Relaxed structures: HfSSe

Hydrostatic pressure was applied to HfSSe. The atoms and the lattice relaxed at each pressure.

HfSSe (P3m1), relaxed in LDA (VASP):
{"group": "P3m1", "cell": {"a": 3.613, "c": 23.389}, "sites": [["Hf", "1c", "2/3", "1/3", 0.248], ["Hf", "1c", "2/3", "1/3", 0.5073], ["Hf", "1c", "2/3", "1/3", 0.7467], ["Hf", "1c", "2/3", "1/3", 0.998], ["S", "1a", 0, 0, 0.0588], ["S", "1a", 0, 0, 0.5668], ["S", "1b", "1/3", "2/3", 0.6872], ["S", "1b", "1/3", "2/3", 0.9373], ["Se", "1a", 0, 0, 0.3162], ["Se", "1a", 0, 0, 0.8159], ["Se", "1b", "1/3", "2/3", 0.1798], ["Se", "1b", "1/3", "2/3", 0.4381]]}

HfSSe (P3m1), relaxed in vdW-DF2 (VASP):
{"group": "P3m1", "cell": {"a": 3.809, "c": 25.022}, "sites": [["Hf", "1c", "2/3", "1/3", 0.2474], ["Hf", "1c", "2/3", "1/3", 0.509], ["Hf", "1c", "2/3", "1/3", 0.7462], ["Hf", "1c", "2/3", "1/3", 0.9974], ["S", "1a", 0, 0, 0.0539], ["S", "1a", 0, 0, 0.5643], ["S", "1b", "1/3", "2/3", 0.6909], ["S", "1b", "1/3", "2/3", 0.9409], ["Se", "1a", 0, 0, 0.3117], ["Se", "1a", 0, 0, 0.8116], ["Se", "1b", "1/3", "2/3", 0.1831], ["Se", "1b", "1/3", "2/3", 0.4436]]}

HfSSe (P3m1), relaxed in r2SCAN+D3(BJ)+SOC (our DFT code):
{"group": "P3m1", "cell": {"a": 3.688, "c": 24.182}, "sites": [["Hf", "1c", "2/3", "1/3", 0.2478], ["Hf", "1c", "2/3", "1/3", 0.5076], ["Hf", "1c", "2/3", "1/3", 0.7467], ["Hf", "1c", "2/3", "1/3", 0.9979], ["S", "1a", 0, 0, 0.0561], ["S", "1a", 0, 0, 0.5649], ["S", "1b", "1/3", "2/3", 0.6894], ["S", "1b", "1/3", "2/3", 0.9396], ["Se", "1a", 0, 0, 0.3133], ["Se", "1a", 0, 0, 0.813], ["Se", "1b", "1/3", "2/3", 0.1824], ["Se", "1b", "1/3", "2/3", 0.4413]]}

HfSSe (P3m1), relaxed in HSE06+D3(BJ) (VASP):
{"group": "P3m1", "cell": {"a": 3.633, "c": 23.249}, "sites": [["Hf", "1c", "2/3", "1/3", 0.2481], ["Hf", "1c", "2/3", "1/3", 0.5071], ["Hf", "1c", "2/3", "1/3", 0.7467], ["Hf", "1c", "2/3", "1/3", 0.9981], ["S", "1a", 0, 0, 0.0589], ["S", "1a", 0, 0, 0.567], ["S", "1b", "1/3", "2/3", 0.6868], ["S", "1b", "1/3", "2/3", 0.9372], ["Se", "1a", 0, 0, 0.3163], ["Se", "1a", 0, 0, 0.8158], ["Se", "1b", "1/3", "2/3", 0.1798], ["Se", "1b", "1/3", "2/3", 0.438]]}

HfSSe (P3m1), relaxed in optB88-vdW (CP2K):
{"group": "P3m1", "cell": {"a": 3.69, "c": 23.997}, "sites": [["Hf", "1c", "2/3", "1/3", 0.2465], ["Hf", "1c", "2/3", "1/3", 0.5111], ["Hf", "1c", "2/3", "1/3", 0.7461], ["Hf", "1c", "2/3", "1/3", 0.9964], ["S", "1a", 0, 0, 0.0553], ["S", "1a", 0, 0, 0.5688], ["S", "1b", "1/3", "2/3", 0.6883], ["S", "1b", "1/3", "2/3", 0.9375], ["Se", "1a", 0, 0, 0.3133], ["Se", "1a", 0, 0, 0.8138], ["Se", "1b", "1/3", "2/3", 0.1797], ["Se", "1b", "1/3", "2/3", 0.4433]]}

HfSSe (P3m1), at 2 GPa, relaxed in r2SCAN+D3(BJ) (our DFT code):
{"group": "P3m1", "cell": {"a": 3.658, "c": 23.333}, "sites": [["Hf", "1c", "2/3", "1/3", 0.2477], ["Hf", "1c", "2/3", "1/3", 0.5079], ["Hf", "1c", "2/3", "1/3", 0.7467], ["Hf", "1c", "2/3", "1/3", 0.9977], ["S", "1a", 0, 0, 0.0583], ["S", "1a", 0, 0, 0.5674], ["S", "1b", "1/3", "2/3", 0.6871], ["S", "1b", "1/3", "2/3", 0.9371], ["Se", "1a", 0, 0, 0.3157], ["Se", "1a", 0, 0, 0.8155], ["Se", "1b", "1/3", "2/3", 0.1798], ["Se", "1b", "1/3", "2/3", 0.439]]}

HfSSe (P3m1), at 2 GPa, relaxed in rVV10 (our DFT code):
{"group": "P3m1", "cell": {"a": 3.696, "c": 23.393}, "sites": [["Hf", "1c", "2/3", "1/3", 0.2476], ["Hf", "1c", "2/3", "1/3", 0.5085], ["Hf", "1c", "2/3", "1/3", 0.7464], ["Hf", "1c", "2/3", "1/3", 0.9976], ["S", "1a", 0, 0, 0.0588], ["S", "1a", 0, 0, 0.5685], ["S", "1b", "1/3", "2/3", 0.6864], ["S", "1b", "1/3", "2/3", 0.9363], ["Se", "1a", 0, 0, 0.3167], ["Se", "1a", 0, 0, 0.8166], ["Se", "1b", "1/3", "2/3", 0.1784], ["Se", "1b", "1/3", "2/3", 0.4382]]}

HfSSe (P3m1), at 2 GPa, relaxed in LDA (VASP):
{"group": "P3m1", "cell": {"a": 3.575, "c": 22.767}, "sites": [["Hf", "1c", "2/3", "1/3", 0.2479], ["Hf", "1c", "2/3", "1/3", 0.5078], ["Hf", "1c", "2/3", "1/3", 0.7467], ["Hf", "1c", "2/3", "1/3", 0.9976], ["S", "1a", 0, 0, 0.0606], ["S", "1a", 0, 0, 0.5695], ["S", "1b", "1/3", "2/3", 0.685], ["S", "1b", "1/3", "2/3", 0.9348], ["Se", "1a", 0, 0, 0.3185], ["Se", "1a", 0, 0, 0.8181], ["Se", "1b", "1/3", "2/3", 0.1773], ["Se", "1b", "1/3", "2/3", 0.4363]]}

HfSSe (P3m1), at 2 GPa, relaxed in vdW-DF2 (VASP):
{"group": "P3m1", "cell": {"a": 3.772, "c": 24.023}, "sites": [["Hf", "1c", "2/3", "1/3", 0.2474], ["Hf", "1c", "2/3", "1/3", 0.509], ["Hf", "1c", "2/3", "1/3", 0.7462], ["Hf", "1c", "2/3", "1/3", 0.9974], ["S", "1a", 0, 0, 0.0564], ["S", "1a", 0, 0, 0.5669], ["S", "1b", "1/3", "2/3", 0.6884], ["S", "1b", "1/3", "2/3", 0.9383], ["Se", "1a", 0, 0, 0.3145], ["Se", "1a", 0, 0, 0.8144], ["Se", "1b", "1/3", "2/3", 0.1802], ["Se", "1b", "1/3", "2/3", 0.4408]]}

HfSSe (P3m1), at 2 GPa, relaxed in HSE06+D3(BJ) (VASP):
{"group": "P3m1", "cell": {"a": 3.602, "c": 22.71}, "sites": [["Hf", "1c", "2/3", "1/3", 0.2479], ["Hf", "1c", "2/3", "1/3", 0.5074], ["Hf", "1c", "2/3", "1/3", 0.7467], ["Hf", "1c", "2/3", "1/3", 0.9979], ["S", "1a", 0, 0, 0.0605], ["S", "1a", 0, 0, 0.569], ["S", "1b", "1/3", "2/3", 0.6851], ["S", "1b", "1/3", "2/3", 0.9354], ["Se", "1a", 0, 0, 0.318], ["Se", "1a", 0, 0, 0.8176], ["Se", "1b", "1/3", "2/3", 0.1779], ["Se", "1b", "1/3", "2/3", 0.4365]]}

HfSSe (P3m1), at 2 GPa, relaxed in optB88-vdW (CP2K):
{"group": "P3m1", "cell": {"a": 3.659, "c": 23.263}, "sites": [["Hf", "1c", "2/3", "1/3", 0.2477], ["Hf", "1c", "2/3", "1/3", 0.5097], ["Hf", "1c", "2/3", "1/3", 0.7459], ["Hf", "1c", "2/3", "1/3", 0.9968], ["S", "1a", 0, 0, 0.0578], ["S", "1a", 0, 0, 0.5695], ["S", "1b", "1/3", "2/3", 0.686], ["S", "1b", "1/3", "2/3", 0.9358], ["Se", "1a", 0, 0, 0.3166], ["Se", "1a", 0, 0, 0.8157], ["Se", "1b", "1/3", "2/3", 0.1787], ["Se", "1b", "1/3", "2/3", 0.4398]]}

HfSSe (P3m1), at 4 GPa, relaxed in r2SCAN+D3(BJ) (our DFT code):
{"group": "P3m1", "cell": {"a": 3.63, "c": 22.843}, "sites": [["Hf", "1c", "2/3", "1/3", 0.2477], ["Hf", "1c", "2/3", "1/3", 0.508], ["Hf", "1c", "2/3", "1/3", 0.7467], ["Hf", "1c", "2/3", "1/3", 0.9977], ["S", "1a", 0, 0, 0.0598], ["S", "1a", 0, 0, 0.569], ["S", "1b", "1/3", "2/3", 0.6856], ["S", "1b", "1/3", "2/3", 0.9356], ["Se", "1a", 0, 0, 0.3173], ["Se", "1a", 0, 0, 0.8171], ["Se", "1b", "1/3", "2/3", 0.1782], ["Se", "1b", "1/3", "2/3", 0.4375]]}

HfSSe (P3m1), at 4 GPa, relaxed in rVV10 (our DFT code):
{"group": "P3m1", "cell": {"a": 3.665, "c": 22.952}, "sites": [["Hf", "1c", "2/3", "1/3", 0.2475], ["Hf", "1c", "2/3", "1/3", 0.5086], ["Hf", "1c", "2/3", "1/3", 0.7464], ["Hf", "1c", "2/3", "1/3", 0.9975], ["S", "1a", 0, 0, 0.0602], ["S", "1a", 0, 0, 0.57], ["S", "1b", "1/3", "2/3", 0.685], ["S", "1b", "1/3", "2/3", 0.9349], ["Se", "1a", 0, 0, 0.3182], ["Se", "1a", 0, 0, 0.818], ["Se", "1b", "1/3", "2/3", 0.1769], ["Se", "1b", "1/3", "2/3", 0.4369]]}

HfSSe (P3m1), at 4 GPa, relaxed in LDA (VASP):
{"group": "P3m1", "cell": {"a": 3.545, "c": 22.36}, "sites": [["Hf", "1c", "2/3", "1/3", 0.2478], ["Hf", "1c", "2/3", "1/3", 0.5079], ["Hf", "1c", "2/3", "1/3", 0.7467], ["Hf", "1c", "2/3", "1/3", 0.9976], ["S", "1a", 0, 0, 0.0621], ["S", "1a", 0, 0, 0.5711], ["S", "1b", "1/3", "2/3", 0.6835], ["S", "1b", "1/3", "2/3", 0.9332], ["Se", "1a", 0, 0, 0.32], ["Se", "1a", 0, 0, 0.8196], ["Se", "1b", "1/3", "2/3", 0.1757], ["Se", "1b", "1/3", "2/3", 0.4349]]}

HfSSe (P3m1), at 4 GPa, relaxed in vdW-DF2 (VASP):
{"group": "P3m1", "cell": {"a": 3.739, "c": 23.462}, "sites": [["Hf", "1c", "2/3", "1/3", 0.2473], ["Hf", "1c", "2/3", "1/3", 0.5092], ["Hf", "1c", "2/3", "1/3", 0.7462], ["Hf", "1c", "2/3", "1/3", 0.9973], ["S", "1a", 0, 0, 0.058], ["S", "1a", 0, 0, 0.5686], ["S", "1b", "1/3", "2/3", 0.6868], ["S", "1b", "1/3", "2/3", 0.9366], ["Se", "1a", 0, 0, 0.3162], ["Se", "1a", 0, 0, 0.8161], ["Se", "1b", "1/3", "2/3", 0.1785], ["Se", "1b", "1/3", "2/3", 0.4392]]}

HfSSe (P3m1), at 4 GPa, relaxed in HSE06+D3(BJ) (VASP):
{"group": "P3m1", "cell": {"a": 3.574, "c": 22.343}, "sites": [["Hf", "1c", "2/3", "1/3", 0.2478], ["Hf", "1c", "2/3", "1/3", 0.5076], ["Hf", "1c", "2/3", "1/3", 0.7467], ["Hf", "1c", "2/3", "1/3", 0.9978], ["S", "1a", 0, 0, 0.0617], ["S", "1a", 0, 0, 0.5704], ["S", "1b", "1/3", "2/3", 0.6839], ["S", "1b", "1/3", "2/3", 0.934], ["Se", "1a", 0, 0, 0.3192], ["Se", "1a", 0, 0, 0.8189], ["Se", "1b", "1/3", "2/3", 0.1765], ["Se", "1b", "1/3", "2/3", 0.4353]]}

HfSSe (P3m1), at 4 GPa, relaxed in optB88-vdW (CP2K):
{"group": "P3m1", "cell": {"a": 3.632, "c": 22.812}, "sites": [["Hf", "1c", "2/3", "1/3", 0.2478], ["Hf", "1c", "2/3", "1/3", 0.5098], ["Hf", "1c", "2/3", "1/3", 0.7457], ["Hf", "1c", "2/3", "1/3", 0.9968], ["S", "1a", 0, 0, 0.0592], ["S", "1a", 0, 0, 0.5709], ["S", "1b", "1/3", "2/3", 0.6845], ["S", "1b", "1/3", "2/3", 0.9345], ["Se", "1a", 0, 0, 0.3182], ["Se", "1a", 0, 0, 0.817], ["Se", "1b", "1/3", "2/3", 0.1773], ["Se", "1b", "1/3", "2/3", 0.4384]]}

HfSSe (P3m1), at 6 GPa, relaxed in r2SCAN+D3(BJ) (our DFT code):
{"group": "P3m1", "cell": {"a": 3.604, "c": 22.494}, "sites": [["Hf", "1c", "2/3", "1/3", 0.2477], ["Hf", "1c", "2/3", "1/3", 0.508], ["Hf", "1c", "2/3", "1/3", 0.7467], ["Hf", "1c", "2/3", "1/3", 0.9977], ["S", "1a", 0, 0, 0.0609], ["S", "1a", 0, 0, 0.5702], ["S", "1b", "1/3", "2/3", 0.6845], ["S", "1b", "1/3", "2/3", 0.9344], ["Se", "1a", 0, 0, 0.3184], ["Se", "1a", 0, 0, 0.8183], ["Se", "1b", "1/3", "2/3", 0.177], ["Se", "1b", "1/3", "2/3", 0.4364]]}

HfSSe (P3m1), at 6 GPa, relaxed in rVV10 (our DFT code):
{"group": "P3m1", "cell": {"a": 3.637, "c": 22.636}, "sites": [["Hf", "1c", "2/3", "1/3", 0.2475], ["Hf", "1c", "2/3", "1/3", 0.5086], ["Hf", "1c", "2/3", "1/3", 0.7464], ["Hf", "1c", "2/3", "1/3", 0.9975], ["S", "1a", 0, 0, 0.0612], ["S", "1a", 0, 0, 0.5711], ["S", "1b", "1/3", "2/3", 0.6839], ["S", "1b", "1/3", "2/3", 0.9337], ["Se", "1a", 0, 0, 0.3193], ["Se", "1a", 0, 0, 0.8191], ["Se", "1b", "1/3", "2/3", 0.1758], ["Se", "1b", "1/3", "2/3", 0.4358]]}

HfSSe (P3m1), at 6 GPa, relaxed in LDA (VASP):
{"group": "P3m1", "cell": {"a": 3.518, "c": 22.092}, "sites": [["Hf", "1c", "2/3", "1/3", 0.2477], ["Hf", "1c", "2/3", "1/3", 0.508], ["Hf", "1c", "2/3", "1/3", 0.7467], ["Hf", "1c", "2/3", "1/3", 0.9975], ["S", "1a", 0, 0, 0.0631], ["S", "1a", 0, 0, 0.5722], ["S", "1b", "1/3", "2/3", 0.6824], ["S", "1b", "1/3", "2/3", 0.9321], ["Se", "1a", 0, 0, 0.321], ["Se", "1a", 0, 0, 0.8206], ["Se", "1b", "1/3", "2/3", 0.1746], ["Se", "1b", "1/3", "2/3", 0.4339]]}

HfSSe (P3m1), at 6 GPa, relaxed in vdW-DF2 (VASP):
{"group": "P3m1", "cell": {"a": 3.709, "c": 23.065}, "sites": [["Hf", "1c", "2/3", "1/3", 0.2473], ["Hf", "1c", "2/3", "1/3", 0.5092], ["Hf", "1c", "2/3", "1/3", 0.7462], ["Hf", "1c", "2/3", "1/3", 0.9973], ["S", "1a", 0, 0, 0.0592], ["S", "1a", 0, 0, 0.5698], ["S", "1b", "1/3", "2/3", 0.6855], ["S", "1b", "1/3", "2/3", 0.9354], ["Se", "1a", 0, 0, 0.3175], ["Se", "1a", 0, 0, 0.8174], ["Se", "1b", "1/3", "2/3", 0.1772], ["Se", "1b", "1/3", "2/3", 0.438]]}

HfSSe (P3m1), at 6 GPa, relaxed in HSE06+D3(BJ) (VASP):
{"group": "P3m1", "cell": {"a": 3.548, "c": 22.069}, "sites": [["Hf", "1c", "2/3", "1/3", 0.2478], ["Hf", "1c", "2/3", "1/3", 0.5077], ["Hf", "1c", "2/3", "1/3", 0.7468], ["Hf", "1c", "2/3", "1/3", 0.9978], ["S", "1a", 0, 0, 0.0626], ["S", "1a", 0, 0, 0.5715], ["S", "1b", "1/3", "2/3", 0.6829], ["S", "1b", "1/3", "2/3", 0.933], ["Se", "1a", 0, 0, 0.3202], ["Se", "1a", 0, 0, 0.8199], ["Se", "1b", "1/3", "2/3", 0.1755], ["Se", "1b", "1/3", "2/3", 0.4344]]}

HfSSe (P3m1), at 6 GPa, relaxed in optB88-vdW (CP2K):
{"group": "P3m1", "cell": {"a": 3.606, "c": 22.488}, "sites": [["Hf", "1c", "2/3", "1/3", 0.2475], ["Hf", "1c", "2/3", "1/3", 0.509], ["Hf", "1c", "2/3", "1/3", 0.7461], ["Hf", "1c", "2/3", "1/3", 0.9975], ["S", "1a", 0, 0, 0.0609], ["S", "1a", 0, 0, 0.5713], ["S", "1b", "1/3", "2/3", 0.6838], ["S", "1b", "1/3", "2/3", 0.9341], ["Se", "1a", 0, 0, 0.3189], ["Se", "1a", 0, 0, 0.8185], ["Se", "1b", "1/3", "2/3", 0.1759], ["Se", "1b", "1/3", "2/3", 0.4366]]}

HfSSe (P3m1), at 8 GPa, relaxed in r2SCAN+D3(BJ) (our DFT code):
{"group": "P3m1", "cell": {"a": 3.579, "c": 22.225}, "sites": [["Hf", "1c", "2/3", "1/3", 0.2476], ["Hf", "1c", "2/3", "1/3", 0.5081], ["Hf", "1c", "2/3", "1/3", 0.7467], ["Hf", "1c", "2/3", "1/3", 0.9976], ["S", "1a", 0, 0, 0.0618], ["S", "1a", 0, 0, 0.5712], ["S", "1b", "1/3", "2/3", 0.6835], ["S", "1b", "1/3", "2/3", 0.9335], ["Se", "1a", 0, 0, 0.3194], ["Se", "1a", 0, 0, 0.8192], ["Se", "1b", "1/3", "2/3", 0.176], ["Se", "1b", "1/3", "2/3", 0.4355]]}

HfSSe (P3m1), at 8 GPa, relaxed in rVV10 (our DFT code):
{"group": "P3m1", "cell": {"a": 3.609, "c": 22.395}, "sites": [["Hf", "1c", "2/3", "1/3", 0.2475], ["Hf", "1c", "2/3", "1/3", 0.5087], ["Hf", "1c", "2/3", "1/3", 0.7464], ["Hf", "1c", "2/3", "1/3", 0.9974], ["S", "1a", 0, 0, 0.0621], ["S", "1a", 0, 0, 0.5721], ["S", "1b", "1/3", "2/3", 0.683], ["S", "1b", "1/3", "2/3", 0.9328], ["Se", "1a", 0, 0, 0.3202], ["Se", "1a", 0, 0, 0.82], ["Se", "1b", "1/3", "2/3", 0.1748], ["Se", "1b", "1/3", "2/3", 0.435]]}

HfSSe (P3m1), at 8 GPa, relaxed in LDA (VASP):
{"group": "P3m1", "cell": {"a": 3.493, "c": 21.885}, "sites": [["Hf", "1c", "2/3", "1/3", 0.2477], ["Hf", "1c", "2/3", "1/3", 0.5081], ["Hf", "1c", "2/3", "1/3", 0.7468], ["Hf", "1c", "2/3", "1/3", 0.9975], ["S", "1a", 0, 0, 0.064], ["S", "1a", 0, 0, 0.5732], ["S", "1b", "1/3", "2/3", 0.6815], ["S", "1b", "1/3", "2/3", 0.9312], ["Se", "1a", 0, 0, 0.3218], ["Se", "1a", 0, 0, 0.8215], ["Se", "1b", "1/3", "2/3", 0.1737], ["Se", "1b", "1/3", "2/3", 0.4331]]}

HfSSe (P3m1), at 8 GPa, relaxed in vdW-DF2 (VASP):
{"group": "P3m1", "cell": {"a": 3.682, "c": 22.764}, "sites": [["Hf", "1c", "2/3", "1/3", 0.2473], ["Hf", "1c", "2/3", "1/3", 0.5092], ["Hf", "1c", "2/3", "1/3", 0.7463], ["Hf", "1c", "2/3", "1/3", 0.9973], ["S", "1a", 0, 0, 0.0602], ["S", "1a", 0, 0, 0.5708], ["S", "1b", "1/3", "2/3", 0.6846], ["S", "1b", "1/3", "2/3", 0.9344], ["Se", "1a", 0, 0, 0.3185], ["Se", "1a", 0, 0, 0.8184], ["Se", "1b", "1/3", "2/3", 0.1762], ["Se", "1b", "1/3", "2/3", 0.437]]}

HfSSe (P3m1), at 8 GPa, relaxed in r2SCAN+D3(BJ)+SOC (our DFT code):
{"group": "P3m1", "cell": {"a": 3.576, "c": 22.236}, "sites": [["Hf", "1c", "2/3", "1/3", 0.2476], ["Hf", "1c", "2/3", "1/3", 0.5081], ["Hf", "1c", "2/3", "1/3", 0.7467], ["Hf", "1c", "2/3", "1/3", 0.9976], ["S", "1a", 0, 0, 0.0618], ["S", "1a", 0, 0, 0.5712], ["S", "1b", "1/3", "2/3", 0.6835], ["S", "1b", "1/3", "2/3", 0.9335], ["Se", "1a", 0, 0, 0.3194], ["Se", "1a", 0, 0, 0.8192], ["Se", "1b", "1/3", "2/3", 0.176], ["Se", "1b", "1/3", "2/3", 0.4355]]}

HfSSe (P3m1), at 8 GPa, relaxed in HSE06+D3(BJ) (VASP):
{"group": "P3m1", "cell": {"a": 3.527, "c": 21.884}, "sites": [["Hf", "1c", "2/3", "1/3", 0.2477], ["Hf", "1c", "2/3", "1/3", 0.5079], ["Hf", "1c", "2/3", "1/3", 0.7467], ["Hf", "1c", "2/3", "1/3", 0.9977], ["S", "1a", 0, 0, 0.0631], ["S", "1a", 0, 0, 0.5723], ["S", "1b", "1/3", "2/3", 0.6823], ["S", "1b", "1/3", "2/3", 0.9322], ["Se", "1a", 0, 0, 0.3208], ["Se", "1a", 0, 0, 0.8206], ["Se", "1b", "1/3", "2/3", 0.1747], ["Se", "1b", "1/3", "2/3", 0.434]]}

HfSSe (P3m1), at 8 GPa, relaxed in optB88-vdW (CP2K):
{"group": "P3m1", "cell": {"a": 3.582, "c": 22.236}, "sites": [["Hf", "1c", "2/3", "1/3", 0.2473], ["Hf", "1c", "2/3", "1/3", 0.5093], ["Hf", "1c", "2/3", "1/3", 0.7462], ["Hf", "1c", "2/3", "1/3", 0.9974], ["S", "1a", 0, 0, 0.0616], ["S", "1a", 0, 0, 0.5724], ["S", "1b", "1/3", "2/3", 0.683], ["S", "1b", "1/3", "2/3", 0.9331], ["Se", "1a", 0, 0, 0.3197], ["Se", "1a", 0, 0, 0.8194], ["Se", "1b", "1/3", "2/3", 0.1749], ["Se", "1b", "1/3", "2/3", 0.4359]]}
